Monoclinic Ta5Nb5Ru2 from first principles

This crystal was derived from Ta5Ru (C2/m) by making a 2 + 2 superlattice of Ta and Nb (010) planes.

The geometry is from r2SCAN (VASP, 450 eV cutoff) under symmetry constraints. Values from PBEsol (VASP) and the machine-learned potential PET-OMAD-S follow a separate relaxation.

Computing times, on virtual CPUs of a shared Intel Xeon server
Method | k-points | One run
r2SCAN (VASP) | 5×5×3 | not given
r2SCAN (GPAW) | 5×5×3 | 14 min on 8 CPUs
PBEsol (VASP) | 5×5×3 | not given
SCAN+rVV10 (VASP) | 5×5×3 | not given
PET-OMAD-S | n/a | under 1 s on 1 CPU
One run is the wall time to compute the 24-atom cell from scratch, at fixed geometry with those k-points, plus any analysis of its bands, orbitals and charges, which differs between methods.

The density of states is a broadened average over interpolated bands, and can be 20% or more from the value at the Fermi level itself. The k-mesh alone can make changes of about 3% in the density of states, so its trend here is hardly resolved.

{"space_group": "P2/c (No. 13)", "abc_angstrom": [6.487, 6.503, 10.308], "angles": [90, 108.78, 90], "sites": [["Ru", "2f", 0.5, 0.372, 0.25], ["Ru", "2f", 0.5, 0.122, 0.75], ["Nb", "2e", 0, 0.3768, 0.25], ["Ta", "2e", 0, 0.1267, 0.75], ["Nb", "4g", 0.1726, 0.6242, 0.0871], ["Ta", "4g", 0.1719, 0.1256, 0.0859], ["Nb", "4g", 0.664, 0.6238, 0.0852], ["Ta", "4g", 0.3358, 0.1258, 0.4127]]}

Formation energy (eV/atom): r2SCAN gives −0.213, PBEsol gives −0.186, PET-OMAD-S gives −0.152
Volume per atom (Å³): r2SCAN gives 17.15, PBEsol gives 16.75, PET-OMAD-S gives 16.84
Bulk modulus (GPa): PET-OMAD-S gives 188
Density of states within 0.4 eV of E_F (states/eV per atom): r2SCAN gives 0.71, PBEsol gives 0.72

It has no band gap in r2SCAN, and the states at the Fermi level are mainly Nb d and Ta d.

At 0 K, PET-OMAD-S finds no imaginary vibration at the zone centre.